Computed properties of MnCoSi (Cm)

This crystal was modelled from MnFeSi (P3m1) by replacing Fe by Co.

Method
We optimised the atoms and lattice with plane-wave PBEsol, keeping the symmetry. For comparison we relaxed it with the machine-learned potential SevenNet-l3i5.

Computing times, on virtual CPUs of a shared AMD EPYC server
Method | k-points | One run
PBEsol | 9×9×9 | 3.3 min on 4 CPUs
r2SCAN | 9×9×9 | 3.2 min on 4 CPUs
SevenNet-l3i5 | n/a | under 1 s on 1 CPU
PBEsol+DMFT (w2dynamics) | 10×10×8 | not given
One run is the wall time to compute the 12-atom cell from scratch, at fixed geometry with those k-points, plus any analysis of its bands, orbitals and charges, which differs between methods. DMFT's k-points and times are for primitive cells, which can have fewer atoms, and one run covers its bands and all the iterations of its loop.

The relaxed crystal lies within 0.1 Å of the higher symmetry P3m1. In a test of crystals so near a higher symmetry, about one in twenty had stopped over 1 meV per atom short of its minimum. The formation energy's elemental references include antiferromagnetic fcc Mn. Bulk MnCoSi was computed with one antiparallel order, which can lower its symmetry. At its relaxed geometry under PBEsol, the parallel order ends about 75 meV per magnetic atom lower, so the moment, gap and stability given are not the ground state's.

Structure
data_MnCoSi
_symmetry_space_group_name_H-M 'Cm'
_symmetry_Int_Tables_number 8
_cell_length_a 6.766
_cell_length_b 3.904
_cell_length_c 4.816
_cell_angle_alpha 90
_cell_angle_beta 90.28
_cell_angle_gamma 90
loop_
_atom_site_label
_atom_site_fract_x
_atom_site_fract_y
_atom_site_fract_z
Si1 0.3333 0 0.3221
Si2 0.6661 0 0.6907
Mn1 0.0028 0 0.9966
Mn2 0.3335 0 0.8292
Co1 0.9977 0 0.4976
Co2 0.6667 0 0.1929

Properties
Property | Method and value
Formation energy (eV/atom) | SevenNet-l3i5 gives −0.459
Volume per atom (Å³) | SevenNet-l3i5 gives 10.89

The hybrid HSE06 in a DFT program has no result, as its electronic state failed the program's own checks. Dynamical mean-field theory (PBEsol+DMFT in w2dynamics; U = 7.3 eV and J = 0.88 eV on Co d; U = 6 eV and J = 0.76 eV on Mn d) describes the paramagnet at 600 K. Such results depend on U and J. The paramagnet is a bad metal, in which d electrons of Mn scatter too strongly to form quasiparticles, so it has no mass enhancement. It has unscreened d moments of up to 2.8 μB.

Experiment
A sample of this composition has been made, with a cell that fits Pnma (Barcza et al., 2013).